Relaxed structures: Cr2Ir9Ni

One point defect at a time was put into Cr2Ir9Ni: Ir vacancy (site 1 of 4); Cr-on-Ir antisite (site 3 of 4). The perfect cell has 48 atoms. Its lattice was held, and the atoms relaxed.

Cr2Ir9Ni (P4/mmm), spin-polarized, relaxed in r2SCAN (doubtful):
{"group": "P4/mmm", "cell": {"a": 3.796, "c": 11.394}, "sites": [["Cr", "2g", 0, 0, 0.3301], ["Ir", "1c", 0.5, 0.5, 0], ["Ir", "2e", 0, 0.5, 0.5], ["Ir", "2h", 0.5, 0.5, 0.3336], ["Ir", "4i", 0, 0.5, 0.1672], ["Ni", "1a", 0, 0, 0]]}

Cr2Ir9Ni (P4/mmm), spin-polarized, relaxed in PBEsol:
{"group": "P4/mmm", "cell": {"a": 3.766, "c": 11.306}, "sites": [["Cr", "2g", 0, 0, 0.3276], ["Ir", "1c", 0.5, 0.5, 0], ["Ir", "2e", 0, 0.5, 0.5], ["Ir", "2h", 0.5, 0.5, 0.3344], ["Ir", "4i", 0, 0.5, 0.1698], ["Ni", "1a", 0, 0, 0]]}

A neutral Ir vacancy (site 1 of 4) in Cr2Ir9Ni (P4/mmm), 48-atom cell, spin-polarized, relaxed in r2SCAN (doubtful):
{"group": "I4/mmm", "cell": {"a": 7.592, "c": 22.788}, "sites": [["Cr", "16m", 0.2498, 0.2498, 0.1653], ["Ir", "2a", 0, 0, 0], ["Ir", "4c", 0, 0.5, 0], ["Ir", "4e", 0, 0, 0.1668], ["Ir", "4e", 0, 0, 0.3343], ["Ir", "8g", 0, 0.5, 0.1653], ["Ir", "16n", 0, 0.2476, 0.4177], ["Ir", "16n", 0, 0.2493, 0.0831], ["Ir", "16n", 0, 0.2507, 0.2508], ["Ni", "8h", 0.2497, 0.2497, 0.5]]}

A neutral Ir vacancy (site 1 of 4) in Cr2Ir9Ni (P4/mmm), 48-atom cell, spin-polarized, relaxed in PBEsol:
{"group": "I4/mmm", "cell": {"a": 7.532, "c": 22.612}, "sites": [["Cr", "16m", 0.2498, 0.2498, 0.3362], ["Ir", "2a", 0, 0, 0], ["Ir", "4c", 0, 0.5, 0], ["Ir", "4e", 0, 0, 0.1671], ["Ir", "4e", 0, 0, 0.334], ["Ir", "8g", 0, 0.5, 0.1661], ["Ir", "16n", 0, 0.2494, 0.4161], ["Ir", "16n", 0, 0.2497, 0.0844], ["Ir", "16n", 0, 0.2503, 0.2506], ["Ni", "8h", 0.2496, 0.2496, 0.5]]}

A neutral Cr-on-Ir antisite (site 3 of 4) in Cr2Ir9Ni (P4/mmm), 48-atom cell, spin-polarized, relaxed in r2SCAN (doubtful):
{"group": "I4mm", "cell": {"a": 7.592, "c": 22.788}, "sites": [["Cr", "2a", 0, 0, 0.4168], ["Cr", "8c", 0.246, 0.246, 0.9153], ["Cr", "8c", 0.2499, 0.2499, 0.5848], ["Ir", "2a", 0, 0, 0.0834], ["Ir", "2a", 0, 0, 0.2508], ["Ir", "2a", 0, 0, 0.582], ["Ir", "2a", 0, 0, 0.7496], ["Ir", "2a", 0, 0, 0.9167], ["Ir", "4b", 0, 0.5, 0.0832], ["Ir", "4b", 0, 0.5, 0.2501], ["Ir", "4b", 0, 0.5, 0.4167], ["Ir", "8d", 0, 0.2472, 0.335], ["Ir", "8d", 0, 0.2489, 0.4986], ["Ir", "8d", 0, 0.2498, 0.6661], ["Ir", "8d", 0, 0.2501, 0.0002], ["Ir", "8d", 0, 0.2503, 0.1667], ["Ir", "8d", 0, 0.2504, 0.8333], ["Ni", "8c", 0.2496, 0.2496, 0.2502]]}

A neutral Cr-on-Ir antisite (site 3 of 4) in Cr2Ir9Ni (P4/mmm), 48-atom cell, spin-polarized, relaxed in PBEsol (doubtful):
{"group": "I4mm", "cell": {"a": 7.532, "c": 22.612}, "sites": [["Cr", "2a", 0, 0, 0.4172], ["Cr", "8c", 0.2494, 0.2494, 0.4143], ["Cr", "8c", 0.2494, 0.2494, 0.086], ["Ir", "2a", 0, 0, 0.0831], ["Ir", "2a", 0, 0, 0.2507], ["Ir", "2a", 0, 0, 0.5818], ["Ir", "2a", 0, 0, 0.7496], ["Ir", "2a", 0, 0, 0.9172], ["Ir", "4b", 0, 0.5, 0.0827], ["Ir", "4b", 0, 0.5, 0.2501], ["Ir", "4b", 0, 0.5, 0.417], ["Ir", "8d", 0, 0.2466, 0.3365], ["Ir", "8d", 0, 0.2481, 0.4982], ["Ir", "8d", 0, 0.2498, 0.6646], ["Ir", "8d", 0, 0.2502, 0.0001], ["Ir", "8d", 0, 0.2502, 0.8345], ["Ir", "8d", 0, 0.2504, 0.1655], ["Ni", "8c", 0.2498, 0.2498, 0.2503]]}
